Relaxed structures: PtPbAsO6

One point defect at a time was put into PtPbAsO6: O interstitial; Pt interstitial; Cu interstitial. The perfect cell has 27 atoms. Its lattice was held, and the atoms relaxed.

PtPbAsO6 (P312), relaxed in r2SCAN+rVV10:
{"group": "P312", "cell": {"a": 5.087, "c": 4.967}, "sites": [["As", "1d", "1/3", "2/3", 0.5], ["O", "6l", 0.0198, 0.3831, 0.7118], ["Pb", "1a", 0, 0, 0], ["Pt", "1f", "2/3", "1/3", 0.5]]}

A neutral O interstitial in PtPbAsO6 (P312), 27-atom cell, relaxed in r2SCAN:
28
Lattice="-2.5476 4.4125 -5.042 5.0952 0 -5.042 -2.5476 -4.4125 -5.042" pbc="T T T"
O 0.829 -1.484 -11.872
O 1.041 1.553 -11.463
O -1.869 0.018 -11.41
O 0.9 -1.605 -10.496
Pb -0.115 0.176 -9.906
O 1.898 -0.008 -8.662
O -3.089 0.137 -8.66
O -0.978 1.706 -8.67
O 1.659 2.654 -8.688
O -0.747 -1.627 -8.568
O 1.628 -2.965 -8.413
Pt -2.473 -1.455 -7.656
As 2.538 1.368 -7.718
As 0.056 -2.956 -7.496
Pt 2.58 -1.515 -7.502
As -2.532 1.459 -7.506
Pt 0.073 2.924 -7.535
O -1.79 0.071 -6.594
O 3.26 0.151 -6.585
O 1.093 1.531 -6.584
O -1.489 -2.799 -6.541
O -1.611 2.658 -6.48
O 0.928 -1.738 -6.431
Pb -2.5 -4.396 -5.063
Pb 0.071 -0.016 -5.006
O -1.024 1.618 -3.66
O -0.831 -1.715 -3.495
O 1.987 0.106 -3.508

A neutral O interstitial in PtPbAsO6 (P312), 27-atom cell, relaxed in PBEsol:
28
Lattice="-2.5473 4.4121 -5.0787 5.0946 0 -5.0787 -2.5473 -4.4121 -5.0787" pbc="T T T"
O 0.846 -1.493 -11.934
O -1.893 0.009 -11.505
O 1.051 1.583 -11.549
O 0.913 -1.632 -10.566
Pb -5.04 0.013 -10.179
Pb -0.12 0.184 -9.981
O 1.912 -0.023 -8.723
O -3.086 0.122 -8.729
O -0.994 1.746 -8.729
O 1.647 2.665 -8.745
O -0.76 -1.64 -8.637
O 1.644 -2.963 -8.478
As 2.536 1.363 -7.767
Pt -2.473 -1.458 -7.708
As 0.053 -2.956 -7.556
Pt 2.583 -1.516 -7.559
As -2.526 1.464 -7.569
Pt 0.066 2.93 -7.592
O -1.503 -2.792 -6.586
O -1.785 0.062 -6.648
O 3.251 0.128 -6.62
O 1.077 1.542 -6.629
O 0.945 -1.736 -6.478
O -1.593 2.667 -6.517
Pb 0.065 -0.017 -5.049
O -1.01 1.623 -3.677
O -0.846 -1.705 -3.531
O 1.986 0.093 -3.544

A neutral O interstitial in PtPbAsO6 (P312), 27-atom cell, relaxed in r2SCAN+rVV10:
28
Lattice="-2.5436 4.4057 -4.9674 5.0873 0 -4.9674 -2.5436 -4.4057 -4.9674" pbc="T T T"
O 0.818 -1.471 -11.71
O 1.039 1.545 -11.28
O -1.866 0.017 -11.22
O 0.909 -1.619 -10.329
Pb -0.103 0.167 -9.765
O -3.083 0.142 -8.551
O -0.978 1.699 -8.551
O 1.648 2.646 -8.583
O 1.896 -0.007 -8.546
O -0.741 -1.621 -8.445
O 1.629 -2.968 -8.284
Pt -2.473 -1.451 -7.551
As 2.536 1.373 -7.61
As 0.054 -2.951 -7.377
Pt 2.577 -1.511 -7.386
As -2.524 1.457 -7.396
Pt 0.071 2.92 -7.421
O -1.79 0.068 -6.482
O 3.26 0.158 -6.479
O 1.093 1.529 -6.472
O -1.492 -2.795 -6.432
O -1.613 2.656 -6.368
O 0.927 -1.736 -6.314
Pb -2.502 -4.386 -4.986
Pb 0.071 -0.017 -4.931
O -1.023 1.618 -3.633
O -0.83 -1.709 -3.455
O 1.983 0.109 -3.468

A neutral Pt interstitial in PtPbAsO6 (P312), 27-atom cell, relaxed in r2SCAN:
28
Lattice="-2.5476 4.4125 -5.042 5.0952 0 -5.042 -2.5476 -4.4125 -5.042" pbc="T T T"
O 0.743 -1.555 -11.806
O 1.091 1.61 -11.442
O -1.989 0.005 -11.346
Pt 1.088 -2.34 -10.032
Pb -0.066 0.215 -9.987
O 1.58 2.648 -8.718
O 1.921 0.004 -8.625
O -3.133 0.1 -8.622
O -1.047 1.665 -8.595
O -0.716 -1.686 -8.43
O 1.595 -3.031 -8.257
As 2.519 1.419 -7.724
Pt -2.527 -1.476 -7.588
As -2.539 1.45 -7.511
Pt 0.015 2.924 -7.511
Pt 2.576 -1.49 -7.433
As -0.036 -2.98 -7.297
O 3.3 0.183 -6.592
O 1.069 1.523 -6.581
O -1.865 0.067 -6.526
O -1.561 -2.79 -6.396
O -1.606 2.634 -6.427
O 0.938 -1.778 -6.297
Pb 0.025 -0.012 -4.99
Pb -2.372 4.209 -5.034
O -1.048 1.662 -3.683
O -0.852 -1.688 -3.454
O 1.876 0.125 -3.398

A neutral Pt interstitial in PtPbAsO6 (P312), 27-atom cell, relaxed in PBEsol:
28
Lattice="-2.5473 4.4121 -5.0787 5.0946 0 -5.0787 -2.5473 -4.4121 -5.0787" pbc="T T T"
O 0.75 -1.549 -11.873
O 1.078 1.623 -11.52
O -1.982 -0.01 -11.434
Pt 1.084 -2.342 -10.105
Pb -0.06 0.211 -10.049
O 1.57 2.662 -8.775
O 1.923 -0.006 -8.687
O -3.127 0.082 -8.689
O -1.043 1.686 -8.666
O -0.734 -1.675 -8.499
O 1.603 -3.027 -8.336
As 2.521 1.419 -7.77
Pt -2.532 -1.478 -7.638
As -2.541 1.448 -7.565
Pt 0.017 2.925 -7.565
Pt 2.572 -1.493 -7.492
As -0.035 -2.978 -7.361
O -1.866 0.058 -6.574
O 3.3 0.163 -6.632
O 1.058 1.528 -6.63
O -1.586 2.627 -6.465
O -1.568 -2.783 -6.444
O 0.95 -1.772 -6.353
Pb -2.372 4.216 -5.081
Pb 0.022 -0.013 -5.026
O -1.037 1.67 -3.699
O -0.86 -1.684 -3.478
O 1.875 0.113 -3.422

A neutral Pt interstitial in PtPbAsO6 (P312), 27-atom cell, relaxed in r2SCAN+rVV10:
28
Lattice="-2.5436 4.4057 -4.9674 5.0873 0 -4.9674 -2.5436 -4.4057 -4.9674" pbc="T T T"
O 0.729 -1.539 -11.648
O 1.094 1.607 -11.259
O -1.996 0 -11.152
Pt 1.083 -2.338 -9.883
Pb -0.063 0.2 -9.842
O 1.568 2.638 -8.615
O 1.925 0 -8.519
O -3.126 0.105 -8.507
O -1.046 1.66 -8.481
O -0.71 -1.68 -8.305
O 1.598 -3.044 -8.119
As 2.515 1.419 -7.626
Pt -2.522 -1.47 -7.478
As -2.532 1.449 -7.399
Pt 0.013 2.918 -7.399
Pt 2.576 -1.488 -7.321
As -0.035 -2.976 -7.173
O 3.3 0.186 -6.494
O 1.066 1.514 -6.477
O -1.86 0.067 -6.412
O -1.558 -2.778 -6.28
O -1.606 2.631 -6.318
O 0.943 -1.773 -6.179
Pb -2.379 4.212 -4.957
Pb 0.029 -0.009 -4.916
O -1.041 1.664 -3.652
O -0.85 -1.684 -3.419
O 1.867 0.127 -3.354

A neutral Cu interstitial in PtPbAsO6 (P312), 27-atom cell, spin-polarized, relaxed in r2SCAN:
{"group": "R32", "cell": {"a": 8.825, "c": 15.126}, "sites": [["As", "3b", 0, 0, 0.5], ["As", "6c", 0, 0, 0.178], ["Cu", "3a", 0, 0, 0], ["O", "18f", 0.0797, 0.1967, 0.4307], ["O", "18f", 0.0799, 0.1991, 0.7591], ["O", "18f", 0.0882, 0.1938, 0.1002], ["Pb", "9d", 0, 0.6455, 0], ["Pt", "9e", 0, 0.3343, 0.5]]}

A neutral Cu interstitial in PtPbAsO6 (P312), 27-atom cell, spin-polarized, relaxed in PBEsol:
{"group": "R32", "cell": {"a": 8.824, "c": 15.236}, "sites": [["As", "3b", 0, 0, 0.5], ["As", "6c", 0, 0, 0.1775], ["Cu", "3a", 0, 0, 0], ["O", "18f", 0.0791, 0.198, 0.4303], ["O", "18f", 0.0797, 0.2006, 0.759], ["O", "18f", 0.088, 0.1952, 0.1001], ["Pb", "9d", 0, 0.647, 0], ["Pt", "9e", 0, 0.3344, 0.5]]}

A neutral Cu interstitial in PtPbAsO6 (P312), 27-atom cell, spin-polarized, relaxed in r2SCAN+rVV10:
{"group": "R32", "cell": {"a": 8.811, "c": 14.902}, "sites": [["As", "3b", 0, 0, 0.5], ["As", "6c", 0, 0, 0.1796], ["Cu", "3a", 0, 0, 0], ["O", "18f", 0.0784, 0.1994, 0.757], ["O", "18f", 0.0796, 0.1964, 0.4296], ["O", "18f", 0.0898, 0.1941, 0.1007], ["Pb", "9d", 0, 0.6472, 0], ["Pt", "9e", 0, 0.3337, 0.5]]}
